Relaxed structures: NaOH

Hydrostatic pressure was applied to NaOH. The atoms and the lattice relaxed at each pressure.

NaOH (Cmcm), unstable to distortion according to a learned potential, relaxed in PBE (VASP):
{"group": "Cmcm", "cell": {"a": 3.436, "b": 11.466, "c": 3.421}, "sites": [["H", "4c", 0, 0.4508, 0.25], ["Na", "4c", 0, 0.1626, 0.25], ["O", "4c", 0, 0.366, 0.25]]}

NaOH (started in Cmcm), at 1.5 GPa, relaxed in PBE (VASP):
{"group": "P2_1/m", "cell": {"a": 3.404, "b": 3.386, "c": 5.723, "beta": 107.04}, "sites": [["H", "2e", 0.0385, 0.75, 0.5813], ["Na", "2e", 0.3386, 0.75, 0.1812], ["O", "2e", 0.1334, 0.75, 0.759]]}

NaOH (started in Cmcm), at 3 GPa, relaxed in PBE (VASP):
{"group": "P2_1/m", "cell": {"a": 3.375, "b": 3.356, "c": 5.586, "beta": 107.35}, "sites": [["H", "2e", 0.0346, 0.75, 0.5722], ["Na", "2e", 0.3407, 0.75, 0.1847], ["O", "2e", 0.1303, 0.75, 0.7546]]}

NaOH (started in Cmcm), at 6 GPa, relaxed in PBE (VASP):
{"group": "P2_1/m", "cell": {"a": 3.273, "b": 3.45, "c": 4.955, "beta": 101.08}, "sites": [["H", "2e", 0.0225, 0.25, 0.4204], ["Na", "2e", 0.3068, 0.75, 0.2034], ["O", "2e", 0.2112, 0.75, 0.7341]]}
